Relaxed structures: UCoGa5

One point defect at a time was put into UCoGa5: U-on-Co antisite; Ga vacancy (12-fold site); U vacancy. The perfect cell has 28 atoms. In each cell the atoms and the lattice relaxed.

UCoGa5 (P4/mmm), relaxed in PBEsol:
{"group": "P4/mmm", "cell": {"a": 4.178, "c": 6.595}, "sites": [["Co", "1b", 0, 0, 0.5], ["Ga", "1c", 0.5, 0.5, 0], ["Ga", "4i", 0, 0.5, 0.3062], ["U", "1a", 0, 0, 0]]}

UCoGa5 (P4/mmm), relaxed in LDA:
{"group": "P4/mmm", "cell": {"a": 4.138, "c": 6.537}, "sites": [["Co", "1b", 0, 0, 0.5], ["Ga", "1c", 0.5, 0.5, 0], ["Ga", "4i", 0, 0.5, 0.3067], ["U", "1a", 0, 0, 0]]}

A neutral U-on-Co antisite in UCoGa5 (P4/mmm), 28-atom cell, spin-polarized, relaxed in PBEsol (doubtful):
{"group": "I4mm", "cell": {"a": 8.662, "c": 13.219}, "sites": [["Co", "2a", 0, 0, 0.7451], ["Co", "4b", 0, 0.5, 0.2666], ["Ga", "8c", 0.2485, 0.2485, 0.499], ["Ga", "8d", 0, 0.2371, 0.85], ["Ga", "8d", 0, 0.2506, 0.652], ["Ga", "8d", 0, 0.2512, 0.3491], ["Ga", "8d", 0, 0.2948, 0.147], ["U", "2a", 0, 0, 0.0285], ["U", "2a", 0, 0, 0.213], ["U", "2a", 0, 0, 0.4949], ["U", "4b", 0, 0.5, 0.4876]]}

A neutral Ga vacancy (12-fold site) in UCoGa5 (P4/mmm), 28-atom cell, spin-polarized, relaxed in PBEsol:
{"group": "I4/mmm", "cell": {"a": 8.295, "c": 13.296}, "sites": [["Co", "8f", 0.25, 0.25, 0.25], ["Ga", "2a", 0, 0, 0], ["Ga", "4c", 0, 0.5, 0], ["Ga", "16n", 0, 0.242, 0.3468], ["Ga", "16n", 0, 0.2529, 0.1537], ["U", "8h", 0.2481, 0.2481, 0.5]]}

A neutral Ga vacancy (12-fold site) in UCoGa5 (P4/mmm), 28-atom cell, spin-polarized, relaxed in LDA (doubtful):
{"group": "I4/mmm", "cell": {"a": 8.207, "c": 13.181}, "sites": [["Co", "8f", 0.25, 0.25, 0.25], ["Ga", "2a", 0, 0, 0], ["Ga", "4c", 0, 0.5, 0], ["Ga", "16n", 0, 0.2422, 0.3467], ["Ga", "16n", 0, 0.2525, 0.1538], ["U", "8h", 0.2489, 0.2489, 0.5]]}
